Relaxed structures from a DFT study of interstitial B in MgF2 (P42/mnm)

They can include metastable forms and reference structures, such as a clean host or a free molecule. Learned potentials proposed many of the starting structures, and made any amorphous part.

A periodic cell (BF52Mg26, charge +2, net moment 1 μB), relaxed in HSE06:
79
Lattice="9.2388 0 -3.0447 0 4.6194 -9.1341 4.6194 9.2388 0" pbc="T T T"
F 8.336 5.488 -10.712
F 10.192 12.939 -10.677
Mg 6.956 6.876 -10.632
F 10.107 8.299 -10.642
F 8.314 10.163 -10.586
Mg 11.496 11.472 -10.571
Mg 9.231 4.586 -9.183
F 10.656 5.985 -9.208
F 1.479 6.114 -9.15
F 3.213 8 -9.178
Mg 4.672 4.617 -9.091
F 6.039 6.017 -9.119
F 7.846 7.822 -9.118
Mg 4.806 9.222 -9.096
Mg 9.23 9.208 -9.105
F 10.64 10.586 -9.076
F 6.073 10.681 -9.134
F 12.44 12.429 -9.149
F 7.857 12.521 -9.124
F 8.299 5.516 -7.691
Mg 11.491 6.873 -7.697
F 3.761 10.209 -7.659
F 5.479 12.923 -7.685
F 5.54 3.712 -7.579
F 3.76 5.609 -7.608
Mg 6.943 6.93 -7.597
Mg 2.36 7 -7.62
F 10.158 8.31 -7.555
F 8.317 10.177 -7.636
F 12.97 10.16 -7.579
Mg 11.533 11.537 -7.594
Mg 6.944 11.595 -7.614
F 5.556 8.327 -7.547
F 10.596 5.879 -6.262
Mg 9.079 4.586 -6.199
F 7.809 3.188 -6.075
F 3.218 3.289 -6.09
Mg 4.633 4.68 -6.085
F 6.076 6.027 -6.059
F 7.906 7.837 -6.057
F 3.203 7.889 -6.057
Mg 4.637 9.281 -6.072
Mg 9.169 9.323 -6.146
F 10.643 10.607 -6.075
F 6.068 10.655 -6.073
F 12.32 8.078 -5.767
F 8.432 1.026 -4.576
Mg 6.904 2.3 -4.567
Mg 2.356 2.376 -4.581
F 0.864 3.674 -4.593
F 5.535 3.704 -4.601
F 10.246 3.835 -4.573
Mg 11.338 5.44 -4.572
F 8.413 5.535 -4.57
Mg 6.961 6.958 -4.56
B 11.633 7.798 -4.579
F 10.378 8.445 -4.567
F 3.771 5.625 -4.496
F 5.516 8.336 -4.517
F 8.383 10.161 -4.541
F 12.331 8.069 -3.398
F 7.803 3.188 -3.05
Mg 4.801 4.612 -3.064
F 7.92 7.855 -3.06
F 6.035 1.378 -3.048
F 1.509 1.481 -3.035
F 3.225 3.358 -3.004
F 6.132 6.033 -3.035
Mg 9.215 9.304 -2.965
Mg 4.747 9.383 -3.047
Mg 9.075 4.59 -2.941
F 10.596 5.889 -2.885
F 3.768 0.945 -1.465
Mg 2.412 2.307 -1.517
F 5.599 3.665 -1.516
F 3.945 5.509 -1.52
Mg 6.974 6.983 -1.503
F 5.569 8.393 -1.545
Mg 0.134 0.13 -0.026

A periodic cell (BF52Mg26, charge -2, net moment 1 μB), relaxed in HSE06:
79
Lattice="9.2388 0 -3.0447 0 4.6194 -9.1341 4.6194 9.2388 0" pbc="T T T"
Mg 6.908 6.898 -10.581
F 8.377 10.209 -10.575
Mg 11.498 11.469 -10.611
F 10.153 12.935 -10.612
F 8.001 5.301 -10.456
F 10.296 8.539 -10.462
Mg 9.227 4.603 -9.146
Mg 4.594 4.65 -9.113
F 10.626 6.017 -9.128
F 7.871 7.819 -9.074
Mg 4.701 9.293 -9.08
Mg 9.208 9.287 -9.094
F 6.093 10.627 -9.098
F 12.49 12.355 -9.086
F 7.835 12.477 -9.102
F 5.946 6.081 -9.025
F 3.499 7.85 -9.037
F 10.598 10.694 -9.043
Mg 2.252 6.963 -7.71
F 5.536 3.738 -7.62
F 3.666 5.49 -7.573
F 8.323 5.503 -7.606
Mg 6.962 6.927 -7.567
F 10.206 8.394 -7.611
F 12.948 10.087 -7.575
Mg 11.556 11.538 -7.575
Mg 6.944 11.552 -7.578
F 5.656 8.398 -7.535
F 3.743 10.135 -7.548
F 8.319 10.135 -7.548
F 5.468 12.815 -7.541
F 7.835 3.275 -6.175
F 10.543 6.169 -6.212
F 3.26 3.194 -6.081
Mg 4.652 4.606 -6.079
Mg 9.309 4.621 -6.111
F 6.051 6.021 -6.06
F 3.299 7.784 -6.105
F 7.922 7.79 -6.054
Mg 9.315 9.228 -6.064
F 6.052 10.617 -6.054
F 10.595 10.717 -6.078
Mg 4.653 9.209 -6.036
F 10.688 4.172 -4.804
F 12.55 9.737 -4.722
Mg 2.356 2.283 -4.56
F 0.968 3.717 -4.588
F 5.626 3.715 -4.596
F 8.398 5.422 -4.551
F 3.735 5.47 -4.558
Mg 11.53 6.815 -4.604
Mg 2.343 6.929 -4.629
F 8.368 10.098 -4.569
Mg 7.105 2.303 -4.511
Mg 7.024 6.872 -4.535
F 5.594 8.289 -4.545
F 10.169 8.278 -4.547
F 9.104 2.552 -4.261
F 1.438 1.383 -3.126
F 3.404 3.145 -3.132
Mg 9.444 4.289 -3.105
F 6.106 5.973 -3.053
F 3.291 7.685 -3.112
F 6.041 1.427 -3.04
Mg 4.732 4.588 -3.042
F 10.604 5.97 -3.009
F 12.405 7.648 -3.015
F 7.884 7.839 -3.031
Mg 13.722 9.042 -3.033
Mg 4.658 9.197 -2.977
Mg 9.306 9.229 -3.039
F 7.621 3.452 -2.784
F 5.458 8.093 -1.563
F 3.818 0.93 -1.549
Mg 2.505 2.454 -1.499
F 3.791 5.518 -1.531
Mg 6.988 6.907 -1.517
F 5.518 3.697 -1.448
B 0.837 1.712 -0.223

A periodic cell (BF52Mg26, charge +2, net moment 1 μB), relaxed in HSE06:
79
Lattice="9.2388 0 -3.0447 0 4.6194 -9.1341 4.6194 9.2388 0" pbc="T T T"
F 8.274 5.488 -10.744
Mg 11.557 11.541 -10.653
F 10.179 12.987 -10.713
Mg 7.001 6.99 -10.605
F 10.209 8.422 -10.632
F 8.32 10.14 -10.573
F 1.186 6.131 -9.264
Mg 4.623 4.571 -9.166
Mg 9.23 4.645 -9.179
F 5.99 6.021 -9.197
F 10.589 6.067 -9.161
F 12.498 12.454 -9.17
F 3.211 7.803 -9.146
F 7.86 7.838 -9.081
Mg 4.608 9.213 -9.113
Mg 9.273 9.242 -9.072
F 5.99 10.616 -9.109
F 10.63 10.692 -9.092
F 7.855 12.402 -9.132
Mg 4.665 13.695 -9.121
F 3.616 5.497 -7.709
F 8.28 5.54 -7.687
Mg 11.62 11.604 -7.658
F 0.975 3.735 -7.596
F 5.534 3.695 -7.589
Mg 6.853 6.889 -7.624
Mg 2.27 6.957 -7.625
F 5.508 8.304 -7.606
F 3.659 10.098 -7.604
Mg 6.927 11.508 -7.599
F 10.196 8.4 -7.526
F 8.325 10.117 -7.55
F 12.882 10.082 -7.549
F 8.029 3.225 -6.218
Mg 4.485 4.646 -6.188
Mg 9.242 4.794 -6.189
F 3.222 3.164 -6.074
F 5.959 5.925 -6.096
F 10.639 6.077 -6.088
F 7.8 7.698 -6.083
F 3.24 7.782 -6.093
Mg 9.086 9.118 -6.057
Mg 4.58 9.222 -6.094
F 5.942 10.651 -6.08
F 10.414 10.795 -5.744
Mg 2.216 2.308 -4.579
B 6.114 2.252 -4.562
Mg 8.621 2.435 -4.565
F 5.445 3.499 -4.569
F 10.088 3.709 -4.577
F 0.946 3.806 -4.59
F 8.293 5.445 -4.568
F 3.69 5.452 -4.585
Mg 6.859 6.824 -4.577
Mg 2.305 6.928 -4.589
Mg 11.56 6.954 -4.565
F 5.555 8.305 -4.607
F 10.132 8.348 -4.573
F 12.928 9.85 -4.581
F 8.151 10.033 -4.529
F 5.791 1.559 -3.376
F 3.2 3.171 -3.072
F 10.621 6.092 -3.054
F 3.286 7.713 -3.066
F 7.811 7.683 -3.059
Mg 4.657 9.069 -3.083
Mg 9.114 9.089 -3.065
Mg 4.512 4.646 -2.987
Mg 9.264 4.782 -2.951
F 5.981 5.924 -3.05
F 12.506 7.751 -3.032
F 1.181 1.506 -2.936
F 8.033 3.231 -2.914
F 3.679 0.838 -1.572
F 5.519 3.672 -1.562
Mg 2.405 2.295 -1.528
F 3.647 5.478 -1.478
Mg 6.912 6.849 -1.497
F 5.604 8.278 -1.536

A periodic cell (BF52Mg26, charge +2, net moment 1 μB), relaxed in DD-RSH-CAM:
79
Lattice="9.2388 0 -3.0447 0 4.6194 -9.1341 4.6194 9.2388 0" pbc="T T T"
F 8.341 5.489 -10.713
F 10.182 12.925 -10.675
Mg 6.952 6.877 -10.632
F 10.103 8.305 -10.634
F 8.31 10.146 -10.595
Mg 11.46 11.433 -10.532
Mg 9.212 4.572 -9.193
F 10.64 5.986 -9.228
F 1.491 6.133 -9.159
F 3.22 7.979 -9.173
Mg 4.668 4.616 -9.088
F 6.039 6.016 -9.122
F 7.838 7.807 -9.112
Mg 4.8 9.217 -9.091
Mg 9.214 9.195 -9.105
F 6.066 10.686 -9.132
F 12.417 12.409 -9.147
F 7.86 12.5 -9.126
F 10.622 10.581 -9.046
F 8.297 5.498 -7.684
Mg 11.46 6.843 -7.731
F 5.49 12.947 -7.687
F 5.539 3.723 -7.58
F 3.758 5.591 -7.608
Mg 6.939 6.922 -7.595
Mg 2.359 6.997 -7.628
F 5.554 8.333 -7.551
F 10.146 8.301 -7.558
F 3.742 10.181 -7.632
F 8.313 10.154 -7.635
F 12.981 10.16 -7.576
Mg 11.531 11.534 -7.58
Mg 6.94 11.59 -7.618
F 10.61 5.86 -6.267
Mg 9.083 4.582 -6.2
F 7.812 3.184 -6.076
F 3.225 3.269 -6.092
Mg 4.637 4.676 -6.085
F 6.071 6.042 -6.058
F 7.902 7.834 -6.055
F 3.191 7.86 -6.061
Mg 4.639 9.27 -6.065
Mg 9.171 9.325 -6.149
F 10.642 10.623 -6.072
F 6.068 10.665 -6.078
F 12.334 8.12 -5.741
F 8.449 1.044 -4.578
Mg 6.91 2.307 -4.563
Mg 2.35 2.38 -4.591
F 0.856 3.682 -4.607
F 5.546 3.721 -4.593
F 10.262 3.875 -4.573
F 8.401 5.518 -4.567
Mg 11.331 5.472 -4.573
Mg 6.962 6.963 -4.558
B 11.65 7.843 -4.581
F 10.412 8.486 -4.568
F 3.751 5.6 -4.515
F 5.53 8.367 -4.514
F 8.392 10.143 -4.541
F 12.347 8.117 -3.429
Mg 4.797 4.608 -3.067
F 7.919 7.851 -3.055
F 6.036 1.389 -3.045
F 1.524 1.503 -3.04
F 7.809 3.182 -3.046
F 3.231 3.348 -3.007
F 6.118 6.049 -3.039
Mg 9.222 9.303 -2.963
Mg 4.765 9.41 -3.044
Mg 9.081 4.585 -2.941
F 10.613 5.866 -2.879
F 3.775 0.932 -1.47
Mg 2.435 2.311 -1.521
F 5.604 3.675 -1.516
F 3.928 5.461 -1.518
Mg 6.969 6.979 -1.505
F 5.584 8.428 -1.542
Mg 0.145 0.155 -0.027

A periodic cell (BF52Mg26, charge -2, net moment 1 μB), relaxed in DD-RSH-CAM:
79
Lattice="9.2388 0 -3.0447 0 4.6194 -9.1341 4.6194 9.2388 0" pbc="T T T"
Mg 6.896 6.901 -10.563
Mg 11.498 11.464 -10.609
F 10.143 12.924 -10.615
F 10.244 8.534 -10.466
F 8.35 10.218 -10.537
F 8.016 5.34 -10.41
Mg 4.596 4.647 -9.108
Mg 9.226 4.608 -9.139
F 10.644 6.019 -9.114
F 7.835 7.835 -9.054
Mg 4.706 9.295 -9.086
Mg 9.198 9.294 -9.086
F 6.079 10.645 -9.09
F 12.464 12.362 -9.088
F 7.821 12.483 -9.099
F 5.95 6.08 -9.019
F 3.485 7.884 -9.048
F 10.616 10.681 -9.045
Mg 2.256 6.99 -7.695
F 5.524 3.731 -7.614
F 3.696 5.497 -7.574
F 8.34 5.513 -7.593
Mg 6.959 6.93 -7.561
F 10.169 8.384 -7.603
F 3.755 10.141 -7.552
F 12.964 10.084 -7.593
Mg 11.558 11.536 -7.576
Mg 6.939 11.559 -7.577
F 5.63 8.391 -7.535
F 8.328 10.15 -7.547
F 5.449 12.809 -7.53
F 7.843 3.253 -6.173
F 10.578 6.144 -6.203
F 3.246 3.199 -6.079
Mg 4.658 4.603 -6.078
Mg 9.308 4.622 -6.119
F 6.07 6.016 -6.061
F 3.267 7.805 -6.102
Mg 9.309 9.238 -6.063
F 6.071 10.617 -6.06
F 10.619 10.698 -6.089
F 7.902 7.798 -6.047
Mg 4.654 9.214 -6.044
F 10.648 4.138 -4.817
F 12.588 9.74 -4.745
Mg 2.354 2.287 -4.565
F 0.952 3.722 -4.598
F 5.619 3.714 -4.588
F 8.403 5.414 -4.561
F 3.761 5.481 -4.569
Mg 11.533 6.82 -4.606
Mg 2.337 6.928 -4.624
F 5.577 8.282 -4.558
F 10.161 8.281 -4.551
F 8.392 10.109 -4.566
Mg 7.139 2.285 -4.5
Mg 7.023 6.868 -4.537
F 9.095 2.543 -4.213
F 1.445 1.383 -3.157
F 3.391 3.163 -3.134
Mg 9.447 4.258 -3.126
Mg 4.735 4.596 -3.052
F 6.115 5.975 -3.058
F 3.265 7.693 -3.117
F 6.074 1.404 -3.034
F 10.632 5.95 -3.014
F 12.388 7.661 -3.014
F 7.881 7.831 -3.037
Mg 13.729 9.018 -3.046
Mg 4.659 9.189 -3.002
Mg 9.311 9.227 -3.037
F 7.63 3.422 -2.755
F 5.456 8.082 -1.6
F 3.851 0.937 -1.549
Mg 2.526 2.47 -1.512
F 5.51 3.711 -1.457
F 3.79 5.522 -1.54
Mg 6.983 6.91 -1.517
B 0.861 1.694 -0.229

A periodic cell (BF52Mg26, charge +3), relaxed in r2SCAN:
79
Lattice="9.2388 0 -3.0447 0 4.6194 -9.1341 4.6194 9.2388 0" pbc="T T T"
Mg 6.889 7.096 -10.682
F 10.059 8.382 -10.705
Mg 11.471 11.335 -10.72
F 8.282 10.227 -10.614
F 10.257 12.953 -10.628
F 8.119 5.369 -10.512
F 10.672 6.069 -9.233
F 3.134 7.846 -9.152
Mg 4.605 9.292 -9.157
Mg 6.51 4.541 -9.129
Mg 9.427 4.585 -9.118
B 3.023 5.01 -9.12
F 1.7 5.649 -9.097
F 5.927 6.285 -9.146
F 7.864 7.859 -9.148
Mg 9.204 9.27 -9.12
F 10.623 10.619 -9.114
F 6.027 10.709 -9.135
F 12.445 12.382 -9.141
F 7.633 12.854 -9.114
F 3.618 5.501 -7.941
F 8.085 5.377 -7.811
F 5.654 3.711 -7.627
Mg 6.912 7.098 -7.601
F 10.146 8.334 -7.636
F 5.529 8.439 -7.624
F 3.669 10.069 -7.597
F 12.973 10.111 -7.572
F 8.324 10.193 -7.608
F 5.489 12.916 -7.634
Mg 2.306 7.228 -7.509
Mg 11.541 11.365 -7.529
Mg 6.86 11.467 -7.542
F 3.202 3.26 -6.16
F 10.543 6 -6.176
F 5.955 6.069 -6.189
F 7.817 3.16 -6.093
Mg 4.702 4.549 -6.089
Mg 9.133 4.608 -6.106
F 7.851 7.845 -6.097
Mg 9.237 9.224 -6.078
F 3.286 7.847 -6.033
Mg 4.652 9.25 -6.045
F 10.618 10.593 -6.023
F 5.995 10.659 -6.031
F 3.691 5.508 -4.661
Mg 2.342 2.286 -4.565
F 5.548 3.698 -4.565
F 8.23 5.546 -4.626
Mg 11.472 6.857 -4.623
Mg 6.897 6.97 -4.601
F 10.146 8.289 -4.582
F 8.351 0.912 -4.471
Mg 6.905 2.28 -4.536
F 0.916 3.707 -4.527
F 10.035 3.738 -4.548
Mg 2.328 6.94 -4.548
F 5.562 8.367 -4.534
F 8.342 10.125 -4.517
F 3.276 3.221 -3.101
Mg 4.599 4.665 -3.104
Mg 9.092 4.694 -3.069
F 5.976 6.036 -3.125
F 10.53 5.984 -3.103
Mg 9.305 9.148 -3.061
F 1.446 1.409 -2.959
F 5.974 1.4 -2.956
F 7.831 3.211 -3.048
F 12.373 7.687 -3.039
F 3.217 7.812 -3.018
F 7.828 7.864 -2.981
Mg 13.655 9.066 -3.021
Mg 4.623 9.232 -3.011
Mg 2.267 2.576 -1.642
F 3.637 5.485 -1.555
Mg 6.81 6.876 -1.615
F 5.512 3.825 -1.548
F 5.483 8.31 -1.476
F 3.588 0.873 -1.179

A periodic cell (BF52Mg26, charge +2, net moment 1 μB), relaxed in DD-RSH-CAM:
79
Lattice="9.2388 0 -3.0447 0 4.6194 -9.1341 4.6194 9.2388 0" pbc="T T T"
F 8.318 5.537 -10.732
Mg 11.578 11.562 -10.682
F 10.145 12.96 -10.72
F 10.199 8.411 -10.622
F 8.355 10.163 -10.572
Mg 7.021 7.019 -10.547
Mg 4.621 4.571 -9.171
Mg 9.256 4.661 -9.186
F 6.027 6.012 -9.183
F 1.329 6.059 -9.184
F 10.64 6.057 -9.15
F 3.189 7.822 -9.164
F 12.491 12.497 -9.208
Mg 4.611 9.217 -9.112
Mg 9.286 9.26 -9.066
F 6.02 10.597 -9.109
F 10.675 10.694 -9.115
F 7.835 12.409 -9.132
Mg 4.697 13.729 -9.123
F 7.854 7.86 -9.048
F 3.674 5.515 -7.7
F 8.323 5.56 -7.684
Mg 11.651 11.64 -7.722
F 0.945 3.715 -7.599
F 5.527 3.686 -7.601
Mg 6.855 6.88 -7.609
Mg 2.296 6.958 -7.622
F 5.488 8.287 -7.608
F 3.692 10.122 -7.61
F 12.926 10.128 -7.567
Mg 6.926 11.507 -7.603
F 10.168 8.382 -7.526
F 8.34 10.119 -7.549
F 8 3.261 -6.261
Mg 4.484 4.644 -6.19
Mg 9.277 4.791 -6.205
F 3.196 3.181 -6.087
F 5.981 5.9 -6.091
F 10.681 6.06 -6.09
F 7.765 7.69 -6.069
F 3.223 7.817 -6.092
Mg 9.057 9.091 -6.059
Mg 4.595 9.226 -6.099
F 5.978 10.637 -6.084
F 10.35 10.766 -5.711
B 6.002 2.219 -4.555
Mg 2.231 2.305 -4.579
Mg 8.41 2.563 -4.561
F 5.345 3.444 -4.562
F 10.006 3.61 -4.575
F 0.929 3.784 -4.597
F 8.325 5.425 -4.569
F 3.722 5.465 -4.579
Mg 6.845 6.804 -4.57
Mg 2.326 6.949 -4.586
Mg 11.568 6.965 -4.568
F 5.517 8.275 -4.606
F 10.089 8.314 -4.572
F 13.076 9.974 -4.579
F 8.164 10.021 -4.543
F 5.727 1.531 -3.395
F 5.996 5.892 -3.051
F 10.657 6.072 -3.061
F 7.774 7.673 -3.062
F 3.249 7.785 -3.052
F 12.478 7.822 -3.058
Mg 4.683 9.101 -3.082
Mg 9.075 9.061 -3.067
F 1.326 1.43 -3.014
F 3.17 3.193 -3.041
Mg 4.497 4.647 -2.969
F 8.003 3.268 -2.869
Mg 9.288 4.78 -2.932
F 3.704 0.835 -1.57
Mg 2.378 2.25 -1.529
F 5.51 3.669 -1.547
F 3.685 5.516 -1.474
Mg 6.906 6.841 -1.492
F 5.572 8.244 -1.535

A periodic cell (BF52Mg26, charge +2, atomic moments summing to 0.6 μB), relaxed in r2SCAN:
79
Lattice="9.2388 0 -3.0447 0 4.6194 -9.1341 4.6194 9.2388 0" pbc="T T T"
Mg 11.559 11.393 -10.759
F 10.335 12.953 -10.777
Mg 6.948 7.107 -10.675
F 10.126 8.48 -10.673
F 8.286 10.23 -10.643
F 8.112 5.421 -10.521
F 10.608 6.091 -9.179
Mg 4.611 9.264 -9.153
Mg 6.341 4.507 -9.138
Mg 9.354 4.617 -9.128
B 3.821 4.672 -9.124
F 1.234 6.115 -9.094
F 5.986 6.327 -9.135
F 3.202 7.833 -9.146
F 7.915 7.894 -9.141
Mg 9.232 9.328 -9.129
F 6.013 10.714 -9.132
F 10.624 10.723 -9.133
F 12.418 12.46 -9.135
F 7.754 12.656 -9.125
F 3.485 5.371 -7.924
F 8.118 5.428 -7.747
F 0.9 3.745 -7.633
Mg 11.55 6.959 -7.633
Mg 2.19 7.071 -7.639
Mg 6.962 7.104 -7.597
F 10.177 8.405 -7.64
F 5.59 8.46 -7.621
F 3.705 10.1 -7.602
F 12.949 10.083 -7.612
F 8.307 10.206 -7.608
F 5.73 3.714 -7.488
Mg 11.582 11.39 -7.517
Mg 6.841 11.505 -7.538
F 5.94 6.102 -6.173
F 10.556 6.056 -6.165
F 3.254 7.78 -6.152
F 7.88 3.15 -6.072
F 3.224 3.242 -6.121
Mg 4.68 4.58 -6.052
Mg 9.175 4.636 -6.107
F 7.868 7.854 -6.075
Mg 4.631 9.21 -6.079
Mg 9.237 9.257 -6.091
F 10.609 10.639 -6.028
F 5.97 10.671 -6.025
F 10.096 3.805 -4.574
F 3.66 5.493 -4.62
F 8.247 5.549 -4.611
Mg 11.529 6.923 -4.63
Mg 6.898 6.964 -4.587
F 10.176 8.342 -4.597
F 5.553 8.36 -4.559
F 12.882 10.117 -4.556
Mg 2.323 2.315 -4.53
Mg 6.913 2.311 -4.535
F 0.913 3.74 -4.547
F 5.544 3.722 -4.534
F 8.325 10.141 -4.534
F 7.872 3.228 -3.058
Mg 4.566 4.636 -3.057
Mg 9.165 4.701 -3.07
F 10.586 6.036 -3.122
F 5.951 6.055 -3.104
F 3.245 7.814 -3.068
F 12.491 7.754 -3.067
Mg 9.295 9.195 -3.091
F 1.391 1.415 -3.003
F 5.953 1.461 -2.961
F 3.236 3.165 -2.98
F 7.844 7.864 -3.011
Mg 4.626 9.233 -3.027
Mg 13.773 9.233 -3.044
Mg 6.822 6.904 -1.595
Mg 2.161 2.412 -1.498
F 5.565 3.84 -1.542
F 3.657 5.516 -1.534
F 5.541 8.371 -1.494
F 3.482 0.754 -1.182

A periodic cell (BF52Mg26, charge +2, atomic moments summing to 0.6 μB), relaxed in r2SCAN:
79
Lattice="9.2388 0 -3.0447 0 4.6194 -9.1341 4.6194 9.2388 0" pbc="T T T"
F 8.27 5.484 -10.745
Mg 11.555 11.538 -10.651
F 10.178 12.98 -10.71
Mg 6.994 6.984 -10.609
F 10.204 8.414 -10.635
F 8.318 10.14 -10.574
F 1.181 6.135 -9.27
Mg 4.625 4.572 -9.163
Mg 9.226 4.64 -9.179
F 5.989 6.02 -9.194
F 10.588 6.059 -9.161
F 12.493 12.452 -9.166
F 3.213 7.803 -9.14
F 7.86 7.835 -9.085
Mg 4.608 9.214 -9.112
Mg 9.269 9.238 -9.075
F 5.989 10.616 -9.111
F 10.626 10.686 -9.093
F 7.854 12.407 -9.133
Mg 4.662 13.695 -9.121
F 3.619 5.5 -7.707
F 8.28 5.538 -7.689
Mg 11.613 11.599 -7.653
F 0.973 3.73 -7.598
F 5.536 3.695 -7.584
Mg 6.857 6.89 -7.623
Mg 2.27 6.954 -7.622
F 5.51 8.303 -7.604
F 3.661 10.102 -7.602
F 8.325 10.12 -7.555
Mg 6.929 11.509 -7.602
F 10.192 8.391 -7.529
F 12.882 10.081 -7.549
F 8.03 3.221 -6.213
Mg 4.49 4.648 -6.182
Mg 9.241 4.793 -6.187
F 3.225 3.166 -6.077
F 5.963 5.929 -6.093
F 10.637 6.077 -6.087
F 7.803 7.705 -6.083
F 3.238 7.785 -6.092
Mg 9.092 9.125 -6.058
Mg 4.582 9.221 -6.094
F 5.945 10.646 -6.084
F 10.412 10.79 -5.757
Mg 2.218 2.309 -4.583
B 6.124 2.255 -4.563
Mg 8.644 2.427 -4.566
F 5.433 3.508 -4.571
F 10.098 3.715 -4.578
F 0.943 3.802 -4.588
F 3.687 5.457 -4.583
F 8.295 5.45 -4.567
Mg 6.864 6.831 -4.576
Mg 2.302 6.925 -4.589
Mg 11.558 6.95 -4.564
F 5.556 8.306 -4.606
F 10.132 8.346 -4.574
F 12.919 9.845 -4.579
F 8.158 10.042 -4.528
F 5.79 1.555 -3.364
F 3.201 3.171 -3.077
F 10.621 6.087 -3.053
F 3.28 7.713 -3.066
F 7.811 7.694 -3.057
Mg 4.652 9.069 -3.082
Mg 9.121 9.096 -3.063
Mg 4.515 4.646 -2.99
Mg 9.262 4.779 -2.953
F 5.978 5.934 -3.05
F 12.503 7.75 -3.03
F 1.179 1.509 -2.928
F 8.031 3.225 -2.921
F 3.682 0.841 -1.568
F 5.517 3.673 -1.561
Mg 2.411 2.3 -1.528
F 3.646 5.477 -1.479
Mg 6.912 6.853 -1.499
F 5.602 8.281 -1.536
